Relaxed structures: Cd4SSeTe2

Hydrostatic pressure was applied to Cd4SSeTe2. The atoms and the lattice relaxed at each pressure.

Cd4SSeTe2 (Pm), at 0.5 GPa, relaxed in PBE (VASP):
{"group": "Pm", "cell": {"a": 7.314, "b": 4.465, "c": 7.734, "beta": 90.02}, "sites": [["Cd", "1a", 0.5299, 0, 0.334], ["Cd", "1a", 0.9801, 0, 0.009], ["Cd", "1b", 0.5127, 0.5, 0.8327], ["Cd", "1b", 0.9815, 0.5, 0.4912], ["S", "1a", 0.8802, 0, 0.3347], ["Se", "1b", 0.8777, 0.5, 0.8319], ["Te", "1a", 0.3699, 0, 0.0039], ["Te", "1b", 0.372, 0.5, 0.496]]}

Cd4SSeTe2 (Pm), at 1 GPa, relaxed in PBE (VASP):
{"group": "Pm", "cell": {"a": 7.289, "b": 4.448, "c": 7.703, "beta": 90.02}, "sites": [["Cd", "1a", 0.5302, 0, 0.3341], ["Cd", "1a", 0.9799, 0, 0.009], ["Cd", "1b", 0.5129, 0.5, 0.8327], ["Cd", "1b", 0.9813, 0.5, 0.491], ["S", "1a", 0.8805, 0, 0.3348], ["Se", "1b", 0.878, 0.5, 0.8317], ["Te", "1a", 0.3696, 0, 0.004], ["Te", "1b", 0.3717, 0.5, 0.496]]}

Cd4SSeTe2 (Pm), at 2 GPa, relaxed in PBE (VASP):
{"group": "Pm", "cell": {"a": 7.243, "b": 4.415, "c": 7.646, "beta": 90.03}, "sites": [["Cd", "1a", 0.5308, 0, 0.3343], ["Cd", "1a", 0.9795, 0, 0.0091], ["Cd", "1b", 0.5133, 0.5, 0.8326], ["Cd", "1b", 0.981, 0.5, 0.4908], ["S", "1a", 0.881, 0, 0.3349], ["Se", "1b", 0.8784, 0.5, 0.8315], ["Te", "1a", 0.369, 0, 0.0042], ["Te", "1b", 0.371, 0.5, 0.4959]]}
